Computed properties of Ga2CS (R3m)

This crystal was derived from In2CS (R3m; itself made from GaAs by substitution) by replacing In by Ga.

How was it computed?
We optimised the atoms and lattice with plane-wave PBEsol in VASP, keeping the symmetry. We then ran the hybrid HSE06 (VASP) and r2SCAN (GPAW) on the result. For comparison we relaxed it with the machine-learned potential SevenNet-l3i5+D3(BJ).

Computing times, on virtual CPUs of a shared server
Method | k-points | One run
PBEsol (VASP) | 9×9×9 | not given
r2SCAN (GPAW) | 9×9×9 | 10 min on 2 CPUs
HSE06 (VASP) | 5×5×5 | not given
SevenNet-l3i5+D3(BJ) | n/a | under 1 s on 1 CPU
One run is the wall time to compute the 4-atom cell from scratch, at fixed geometry with those k-points, plus any analysis of its bands, orbitals and charges, which differs between methods.

The HSE06 k-mesh misses a band edge, which was reached by a step of 0.45 eV along the PBEsol bands. The formation energy's elemental references include diamond-cubic C and the S8 molecule.

What does the calculation predict?
Property | Method and value
Band gap (eV) | PBEsol gives 0.77, HSE06 gives 1.69, r2SCAN gives 1.19
Formation energy (eV/atom) | PBEsol gives −0.068, SevenNet-l3i5+D3(BJ) gives −0.141
Volume per atom (Å³) | PBEsol gives 15.86, SevenNet-l3i5+D3(BJ) gives 15.75
Bulk modulus (GPa) | SevenNet-l3i5+D3(BJ) gives 107
Highest TO phonon at Γ (cm⁻¹) | PBEsol gives 621, SevenNet-l3i5+D3(BJ) gives 603

In PBEsol the gap is indirect; the valence edge is mainly C p and Ga p. In GPAW, PBEsol gives a volume per atom of 16.28 Å³.

What is known of its stability?
At 0 K, PBEsol finds no imaginary vibration at the zone centre.

Where are the atoms?
Trigonal, R3m (No. 160, hexagonal axes), with a = 3.468 Å, c = 18.272 Å
C 3a (0, 0, 0.1271)
S 3a (0, 0, 0.6227)
Ga 3a (0, 0, 0.0208), 3a (0, 0, 0.4794)